Relaxed structures: CdSnS3

Shear strain was applied to CdSnS3 between [0001] and [11-20]. The strain is the decrease of the right angle between them, in hundredths of a radian. Only the atoms relaxed in the strained cells.

CdSnS3 (R32), +1.5% shear strain between [0001] and [11-20], relaxed in PBEsol (VASP):
10
Lattice="5.8571 3.3428 -1.9047 5.8324 0.0437 3.8094 5.8076 -3.2553 -1.9047" pbc="T T T"
S 8.751 -0.894 -1.654
S 5.813 -2.234 -0.147
Cd 1.93 0.024 -0.001
Sn 6.978 0.046 -0.001
Sn 10.519 0.085 -0.001
Cd 15.567 0.107 -0.001
S 8.743 1.978 0.008
S 8.751 -0.887 1.658
S 11.678 1.358 1.894
S 5.838 1.051 2.055

CdSnS3 (R32), +3% shear strain between [0001] and [11-20], relaxed in PBEsol (VASP):
10
Lattice="5.8818 3.3865 -1.9047 5.8324 0.0875 3.8094 5.7829 -3.2116 -1.9047" pbc="T T T"
S 8.754 -0.832 -1.652
S 5.794 -2.183 -0.145
Cd 1.931 0.049 -0.003
Sn 6.978 0.092 -0.001
Sn 10.519 0.171 -0.002
Cd 15.566 0.214 -0.003
S 8.737 2.044 0.015
S 8.755 -0.819 1.66
S 11.691 1.445 1.884
S 5.844 1.089 2.056

CdSnS3 (R32), +4.5% shear strain between [0001] and [11-20], relaxed in PBEsol (VASP):
10
Lattice="5.9066 3.4303 -1.9047 5.8324 0.1312 3.8094 5.7581 -3.1678 -1.9047" pbc="T T T"
S 8.757 -0.77 -1.65
S 5.774 -2.131 -0.144
Cd 1.934 0.074 -0.004
Sn 6.977 0.137 -0.001
Sn 10.521 0.256 -0.004
Cd 15.562 0.32 -0.004
S 8.731 2.109 0.023
S 8.758 -0.751 1.662
S 11.704 1.531 1.874
S 5.851 1.128 2.057
